Relaxed structures: In2GaAlSb2As2

A uniaxial stress strained In2GaAlSb2As2 along [001]. Positive strain is tensile. Indices refer to the conventional cell of the ordered crystal (Cm). The atoms and the rest of the lattice relaxed, so that the only stress is the imposed one.

In2GaAlSb2As2 (Cm), relaxed in r2SCAN (VASP):
{"group": "Cm", "cell": {"a": 14.37, "b": 4.328, "c": 7.492, "beta": 100.18}, "sites": [["Al", "2a", 0.0051, 0, 0.9869], ["As", "2a", 0.1786, 0, 0.0522], ["As", "2a", 0.4477, 0, 0.8226], ["Ga", "2a", 0.4945, 0, 0.5149], ["In", "2a", 0.2419, 0.5, 0.2337], ["In", "2a", 0.2598, 0, 0.7646], ["Sb", "2a", 0.181, 0.5, 0.5644], ["Sb", "2a", 0.4412, 0.5, 0.3107]]}

In2GaAlSb2As2 (Cm), relaxed in PBEsol (VASP):
{"group": "Cm", "cell": {"a": 14.327, "b": 4.316, "c": 7.471, "beta": 100.21}, "sites": [["Al", "2a", 0.4951, 0.5, 0.0131], ["As", "2a", 0.0524, 0.5, 0.1779], ["As", "2a", 0.3208, 0.5, 0.9476], ["Ga", "2a", 0.0059, 0.5, 0.4854], ["In", "2a", 0.2401, 0.5, 0.2354], ["In", "2a", 0.2578, 0, 0.7657], ["Sb", "2a", 0.0587, 0, 0.6892], ["Sb", "2a", 0.3192, 0, 0.4356]]}

In2GaAlSb2As2 (Cm), -1.6% uniaxial strain along [001], relaxed in r2SCAN (VASP):
{"group": "Cm", "cell": {"a": 14.419, "b": 4.352, "c": 7.372, "beta": 100.42}, "sites": [["Al", "2a", 0.0055, 0, 0.9868], ["As", "2a", 0.1784, 0, 0.0523], ["As", "2a", 0.4478, 0, 0.8241], ["Ga", "2a", 0.4946, 0, 0.5144], ["In", "2a", 0.242, 0.5, 0.2325], ["In", "2a", 0.2605, 0, 0.7635], ["Sb", "2a", 0.1805, 0.5, 0.5654], ["Sb", "2a", 0.4407, 0.5, 0.311]]}

In2GaAlSb2As2 (Cm), -1.6% uniaxial strain along [001], relaxed in PBEsol (VASP):
{"group": "Cm", "cell": {"a": 14.374, "b": 4.342, "c": 7.351, "beta": 100.45}, "sites": [["Al", "2a", 0.4947, 0.5, 0.0132], ["As", "2a", 0.0524, 0.5, 0.1761], ["As", "2a", 0.321, 0.5, 0.9476], ["Ga", "2a", 0.0058, 0.5, 0.4858], ["In", "2a", 0.2394, 0.5, 0.2369], ["In", "2a", 0.2578, 0, 0.7671], ["Sb", "2a", 0.0592, 0, 0.6887], ["Sb", "2a", 0.3197, 0, 0.4345]]}

In2GaAlSb2As2 (Cm), -0.8% uniaxial strain along [001], relaxed in r2SCAN (VASP):
{"group": "Cm", "cell": {"a": 14.395, "b": 4.34, "c": 7.432, "beta": 100.3}, "sites": [["Al", "2a", 0.0053, 0, 0.9869], ["As", "2a", 0.1785, 0, 0.0522], ["As", "2a", 0.4478, 0, 0.8234], ["Ga", "2a", 0.4946, 0, 0.5148], ["In", "2a", 0.2419, 0.5, 0.2331], ["In", "2a", 0.2602, 0, 0.764], ["Sb", "2a", 0.1808, 0.5, 0.5648], ["Sb", "2a", 0.441, 0.5, 0.3109]]}

In2GaAlSb2As2 (Cm), -0.8% uniaxial strain along [001], relaxed in PBEsol (VASP):
{"group": "Cm", "cell": {"a": 14.352, "b": 4.328, "c": 7.411, "beta": 100.33}, "sites": [["Al", "2a", 0.0051, 0, 0.9868], ["As", "2a", 0.1791, 0, 0.0524], ["As", "2a", 0.4476, 0, 0.8229], ["Ga", "2a", 0.4942, 0, 0.5144], ["In", "2a", 0.2422, 0.5, 0.2336], ["In", "2a", 0.2603, 0, 0.764], ["Sb", "2a", 0.1805, 0.5, 0.5649], ["Sb", "2a", 0.441, 0.5, 0.311]]}

In2GaAlSb2As2 (Cm), +0.8% uniaxial strain along [001], relaxed in r2SCAN (VASP):
{"group": "Cm", "cell": {"a": 14.344, "b": 4.318, "c": 7.552, "beta": 100.09}, "sites": [["Al", "2a", 0.495, 0.5, 0.0132], ["As", "2a", 0.0523, 0.5, 0.1782], ["As", "2a", 0.3212, 0.5, 0.9477], ["Ga", "2a", 0.0055, 0.5, 0.4852], ["In", "2a", 0.2406, 0.5, 0.2347], ["In", "2a", 0.2582, 0, 0.7655], ["Sb", "2a", 0.0585, 0, 0.6896], ["Sb", "2a", 0.3187, 0, 0.4359]]}

In2GaAlSb2As2 (Cm), +0.8% uniaxial strain along [001], relaxed in PBEsol (VASP):
{"group": "Cm", "cell": {"a": 14.299, "b": 4.305, "c": 7.531, "beta": 100.11}, "sites": [["Al", "2a", 0.4953, 0.5, 0.0131], ["As", "2a", 0.0525, 0.5, 0.1787], ["As", "2a", 0.3207, 0.5, 0.9475], ["Ga", "2a", 0.0059, 0.5, 0.4853], ["In", "2a", 0.2405, 0.5, 0.2348], ["In", "2a", 0.2578, 0, 0.7651], ["Sb", "2a", 0.0584, 0, 0.6894], ["Sb", "2a", 0.319, 0, 0.4361]]}

In2GaAlSb2As2 (Cm), +1.6% uniaxial strain along [001], relaxed in r2SCAN (VASP):
{"group": "Cm", "cell": {"a": 14.319, "b": 4.308, "c": 7.612, "beta": 100.0}, "sites": [["Al", "2a", 0.4952, 0.5, 0.0133], ["As", "2a", 0.0522, 0.5, 0.1789], ["As", "2a", 0.3211, 0.5, 0.9477], ["Ga", "2a", 0.0055, 0.5, 0.4852], ["In", "2a", 0.2409, 0.5, 0.234], ["In", "2a", 0.2583, 0, 0.7649], ["Sb", "2a", 0.0583, 0, 0.6898], ["Sb", "2a", 0.3185, 0, 0.4362]]}

In2GaAlSb2As2 (Cm), +1.6% uniaxial strain along [001], relaxed in PBEsol (VASP):
{"group": "Cm", "cell": {"a": 14.272, "b": 4.294, "c": 7.59, "beta": 100.01}, "sites": [["Al", "2a", 0.4955, 0.5, 0.0131], ["As", "2a", 0.0524, 0.5, 0.1793], ["As", "2a", 0.3205, 0.5, 0.9476], ["Ga", "2a", 0.0059, 0.5, 0.4851], ["In", "2a", 0.2409, 0.5, 0.2343], ["In", "2a", 0.2579, 0, 0.7645], ["Sb", "2a", 0.0581, 0, 0.6895], ["Sb", "2a", 0.3187, 0, 0.4366]]}

In2GaAlSb2As2 (Cm), +1.6% uniaxial strain along [001], other dimensions held, relaxed in r2SCAN (VASP):
{"group": "Cm", "cell": {"a": 14.377, "b": 4.328, "c": 7.612, "beta": 100.34}, "sites": [["Al", "2a", 0.4951, 0.5, 0.0133], ["As", "2a", 0.0523, 0.5, 0.179], ["As", "2a", 0.3211, 0.5, 0.9476], ["Ga", "2a", 0.0054, 0.5, 0.4853], ["In", "2a", 0.2409, 0.5, 0.234], ["In", "2a", 0.2583, 0, 0.7648], ["Sb", "2a", 0.0584, 0, 0.6899], ["Sb", "2a", 0.3185, 0, 0.436]]}

In2GaAlSb2As2 (Cm), +1.6% uniaxial strain along [001], other dimensions held, relaxed in PBEsol (VASP):
{"group": "Cm", "cell": {"a": 14.334, "b": 4.316, "c": 7.59, "beta": 100.37}, "sites": [["Al", "2a", 0.4954, 0.5, 0.0131], ["As", "2a", 0.0525, 0.5, 0.1794], ["As", "2a", 0.3205, 0.5, 0.9476], ["Ga", "2a", 0.0058, 0.5, 0.4852], ["In", "2a", 0.2409, 0.5, 0.2342], ["In", "2a", 0.258, 0, 0.7645], ["Sb", "2a", 0.0582, 0, 0.6896], ["Sb", "2a", 0.3187, 0, 0.4364]]}
